Tetragonal ZrPd5In4 from first principles

The starting structure is a calculated one from the Alexandria database (agm003648825).

Our DFT code relaxed the cell in r2SCAN, with our DFT code's soft PAW datasets, plane waves to 500 eV, Gaussian smearing of 0.1 eV. That geometry also served for the hybrid HSE06 (our DFT code). A copy was also relaxed with PBEsol (our DFT code) and the machine-learned potential PET-OMat-S.

Computing times, on virtual CPUs of a shared AMD EPYC server
Method | k-points | One run
r2SCAN (our DFT code) | 10×10×2 | 82 s on 1 CPU
r2SCAN (VASP) | 10×10×2 | not given
PBEsol (our DFT code) | 10×10×2 | 70 s on 1 CPU
r2SCAN+SOC (our DFT code) | 10×10×2 | 1.9 min on 2 CPUs
MS-B86bl (VASP) | 10×10×2 | not given
HSE06 (our DFT code) | 10×10×2 | 46 s on 8 CPUs
PET-OMat-S | n/a | under 1 s on 1 CPU
One run is the wall time to compute the 10-atom cell from scratch, at fixed geometry with those k-points, plus any analysis of its bands, orbitals and charges, which differs between methods.

HSE06 tends to make a metal's bands too wide and its moments too large, so a GGA is often nearer to measurement. The density of states is a broadened average over interpolated bands, and can be 20% or more from the value at the Fermi level itself.

data_ZrPd5In4
_symmetry_space_group_name_H-M 'P4/mmm'
_symmetry_Int_Tables_number 123
_cell_length_a 3.348
_cell_length_b 3.348
_cell_length_c 15.914
_cell_angle_alpha 90
_cell_angle_beta 90
_cell_angle_gamma 90
loop_
_atom_site_label
_atom_site_fract_x
_atom_site_fract_y
_atom_site_fract_z
Zr1 0 0 0
Pd1 0.5 0.5 0.5
Pd2 0.5 0.5 0.0952
Pd3 0.5 0.5 0.303
In1 0 0 0.2013
In2 0 0 0.4007

Property | r2SCAN | HSE06 | PBEsol | PET-OMat-S
Formation energy (eV/atom) | −0.593 | n/a | −0.557 | −0.537
Volume per atom (Å³) | 17.83 | n/a | 17.48 | 18.40
Bulk modulus (GPa) | n/a | n/a | 132 | 100
Density of states at E_F (states/eV per atom) | 0.37 | 0.30 | 0.41 | n/a
Shear modulus (GPa) | n/a | n/a | 33 | 26
Highest phonon at Γ (cm⁻¹) | n/a | n/a | 196 | 179

It has no band gap in r2SCAN. It has none in HSE06 either.

At 0 K, PBEsol finds no imaginary vibration at the zone centre.